TaWGa6 (C2/m)

This crystal was derived from TiWGa6 (C2/m; itself made from TaGa3 by substitution) by replacing Ti by Ta.

How was it computed?
PBE: plane-wave DFT (GPAW), gave the structure
SevenNet-l3i5: machine-learned potential, relaxed for itself
r2SCAN: meta-GGA DFT (VASP), relaxed for itself

Computing times, on virtual CPUs of a shared server
Method | k-points | One run
PBE (GPAW) | 10×10×5 | 3 min on 4 CPUs
r2SCAN (VASP) | 10×10×5 | not given
SevenNet-l3i5 | n/a | 1.2 s on 1 CPU
One run is the wall time to compute the 8-atom cell from scratch, at fixed geometry with those k-points, plus any analysis of its bands, orbitals and charges, which differs between methods.

The density of states is a broadened average over interpolated bands, and can be 20% or more from the value at the Fermi level itself.

Where are the atoms?
The crystal is monoclinic (C2/m). Its primitive cell in POSCAR format:
TaWGa6
1.0
4.7158 -1.9433 -0.0034
4.7158 1.9433 -0.0034
-3.0353 0 6.9374
Ta Ga W
1 6 1
Direct
0 0 0.5
0.5002 0.5002 0.7567
0.7494 0.7494 0.6248
0.2495 0.2495 0.875
0.4998 0.4998 0.2433
0.7505 0.7505 0.125
0.2506 0.2506 0.3752
0 0 0

What does the calculation predict?
Property | PBE | SevenNet-l3i5 | r2SCAN
Formation energy (eV/atom) | −0.009 | −0.041 | n/a
Volume per atom (Å³) | 15.89 | 15.52 | 15.30
Bulk modulus (GPa) | n/a | 139 | n/a
Density of states at E_F (states/eV per atom) | 0.44 | n/a | 0.38

It has no band gap in PBE.

What is known of its stability?
At 0 K, SevenNet-l3i5 finds it unstable, with imaginary vibration in a supercell of 64 atoms (down to 58i cm⁻¹).